Relaxed structures: Hf3V2Se9Te

One point defect at a time was put into Hf3V2Se9Te: Te-on-V antisite (next to 3 Se and 3 Te); Hf-on-V antisite (next to 3 Se and 3 Te); O interstitial. The perfect cell has 45 atoms. Its lattice was held, and the atoms relaxed.

Hf3V2Se9Te (P3m1), spin-polarized, relaxed in rVV10:
{"group": "P3m1", "cell": {"a": 3.708, "c": 30.824}, "sites": [["Hf", "1a", 0, 0, 0.2002], ["Hf", "1a", 0, 0, 0.7938], ["Hf", "1a", 0, 0, 0.9969], ["Se", "1b", "1/3", "2/3", 0.0497], ["Se", "1b", "1/3", "2/3", 0.2531], ["Se", "1b", "1/3", "2/3", 0.4586], ["Se", "1b", "1/3", "2/3", 0.6457], ["Se", "1b", "1/3", "2/3", 0.8465], ["Se", "1c", "2/3", "1/3", 0.1475], ["Se", "1c", "2/3", "1/3", 0.552], ["Se", "1c", "2/3", "1/3", 0.7411], ["Se", "1c", "2/3", "1/3", 0.9443], ["Te", "1c", "2/3", "1/3", 0.3568], ["V", "1a", 0, 0, 0.4147], ["V", "1a", 0, 0, 0.5991]]}

A neutral Te-on-V antisite (next to 3 Se and 3 Te) in Hf3V2Se9Te (P3m1), 45-atom cell, spin-polarized, relaxed in rVV10:
{"group": "P31m", "cell": {"a": 6.422, "c": 30.824}, "sites": [["Hf", "1a", 0, 0, 0.0041], ["Hf", "1a", 0, 0, 0.2055], ["Hf", "1a", 0, 0, 0.8029], ["Hf", "2b", "1/3", "2/3", 0.0041], ["Hf", "2b", "1/3", "2/3", 0.2055], ["Hf", "2b", "1/3", "2/3", 0.8023], ["Se", "3c", 0, 0.3333, 0.0566], ["Se", "3c", 0, 0.3334, 0.2581], ["Se", "3c", 0, 0.3339, 0.4459], ["Se", "3c", 0, 0.3341, 0.855], ["Se", "3c", 0, 0.6416, 0.5368], ["Se", "3c", 0, 0.6667, 0.9514], ["Se", "3c", 0, 0.6667, 0.1528], ["Se", "3c", 0, 0.6668, 0.3524], ["Se", "3c", 0, 0.6679, 0.7496], ["Te", "1a", 0, 0, 0.5973], ["Te", "3c", 0, 0.3806, 0.6452], ["V", "1a", 0, 0, 0.3986], ["V", "2b", "1/3", "2/3", 0.3989], ["V", "2b", "1/3", "2/3", 0.5793]]}

A neutral Hf-on-V antisite (next to 3 Se and 3 Te) in Hf3V2Se9Te (P3m1), 45-atom cell, spin-polarized, relaxed in rVV10:
{"group": "P31m", "cell": {"a": 6.422, "c": 30.824}, "sites": [["Hf", "1a", 0, 0, 0.0036], ["Hf", "1a", 0, 0, 0.2057], ["Hf", "1a", 0, 0, 0.5845], ["Hf", "1a", 0, 0, 0.8016], ["Hf", "2b", "1/3", "2/3", 0.0036], ["Hf", "2b", "1/3", "2/3", 0.2057], ["Hf", "2b", "1/3", "2/3", 0.8014], ["Se", "3c", 0, 0.3333, 0.446], ["Se", "3c", 0, 0.3333, 0.2584], ["Se", "3c", 0, 0.3333, 0.0562], ["Se", "3c", 0, 0.3335, 0.8541], ["Se", "3c", 0, 0.65, 0.5392], ["Se", "3c", 0, 0.6667, 0.153], ["Se", "3c", 0, 0.6667, 0.9509], ["Se", "3c", 0, 0.6668, 0.3526], ["Se", "3c", 0, 0.667, 0.7487], ["Te", "3c", 0, 0.3433, 0.6456], ["V", "1a", 0, 0, 0.3996], ["V", "2b", "1/3", "2/3", 0.3989], ["V", "2b", "1/3", "2/3", 0.5859]]}

A neutral O interstitial in Hf3V2Se9Te (P3m1), 45-atom cell, spin-polarized, relaxed in rVV10:
{"group": "P31m", "cell": {"a": 6.422, "c": 30.824}, "sites": [["Hf", "1a", 0, 0, 0.0053], ["Hf", "1a", 0, 0, 0.2069], ["Hf", "1a", 0, 0, 0.804], ["Hf", "2b", "1/3", "2/3", 0.0053], ["Hf", "2b", "1/3", "2/3", 0.2069], ["Hf", "2b", "1/3", "2/3", 0.8034], ["O", "1a", 0, 0, 0.6416], ["Se", "3c", 0, 0.3333, 0.2595], ["Se", "3c", 0, 0.3333, 0.0579], ["Se", "3c", 0, 0.3335, 0.4472], ["Se", "3c", 0, 0.334, 0.8561], ["Se", "3c", 0, 0.6666, 0.1542], ["Se", "3c", 0, 0.6667, 0.9526], ["Se", "3c", 0, 0.6667, 0.3537], ["Se", "3c", 0, 0.668, 0.7507], ["Se", "3c", 0, 0.6702, 0.5405], ["Te", "3c", 0, 0.3876, 0.6463], ["V", "1a", 0, 0, 0.401], ["V", "1a", 0, 0, 0.5825], ["V", "2b", "1/3", "2/3", 0.3998], ["V", "2b", "1/3", "2/3", 0.5835]]}
